K2Li2Ta3NbO12 (R3)

This crystal was built from NaLiTa2O6 (R3; itself made from LiNbO3 by substitution) by replacing 25% of the Ta by Nb in an ordered pattern, then replacing Na by K.

How was it computed?
VASP relaxed the cell in PBEsol, with PBE PAW potentials (Li_sv, O, K_sv, Nb_sv, Ta_pv), a 520 eV cutoff, Gaussian smearing of 0.02 eV. A copy was also relaxed with the machine-learned potential SevenNet-0.

Computing times, on virtual CPUs of a shared server
Method | k-points | One run
PBEsol (VASP) | 4×4×4 | 4.7 min on 1 CPU
SevenNet-0 | n/a | under 1 s on 1 CPU
One run is the wall time to compute the 20-atom cell from scratch, at fixed geometry with those k-points, plus any analysis of its bands, orbitals and charges, which differs between methods.

A machine-learned potential finds that this structure, once disturbed, distorts and gains at least 13 meV per atom. In PBEsol, the conduction edge lies off the points of symmetry and was only roughly located, which at times puts the electron mass 10% or more off.

Where are the atoms?
The crystal is trigonal (R3). Its primitive cell in extended XYZ format, in Å:
20
Lattice="-5.5349 0 0 2.7675 4.7934 0 0 -3.1956 -9.2632" pbc="T T T"
Li -2.767 -1.598 -8.755
Li 0 0 -4.09
O -4.041 0.709 -0.917
O -1.278 -0.889 -5.549
O -2.9 3.145 -0.917
O -0.131 1.552 -5.549
O -1.361 0.939 -0.917
O -4.126 -0.662 -5.549
O -2.452 -0.006 -3.297
O 0.302 -1.607 -7.923
O -1.536 2.673 -3.297
O 1.24 1.065 -7.923
O 1.221 2.127 -3.297
O -1.542 0.542 -7.923
K -2.767 1.598 -5.707
K 0 3.196 -1.096
Nb 0 3.196 -4.567
Ta -2.767 1.598 -9.19
Ta -2.767 1.598 -2.302
Ta 0 0 -6.93

What does the calculation predict?
Property | PBEsol | SevenNet-0
Band gap (eV) | 2.74 | n/a
Formation energy (eV/atom) | −2.693 | −2.616
Volume per atom (Å³) | 12.29 | 12.82
Harmonic-mean electron mass (m_e) | 1.076 | n/a

In PBEsol the gap is direct; the valence edge is mainly O p; the conduction edge is mainly Ta d and Nb d.

What is known of its stability?
At 0 K, SevenNet-0 finds it unstable against strain.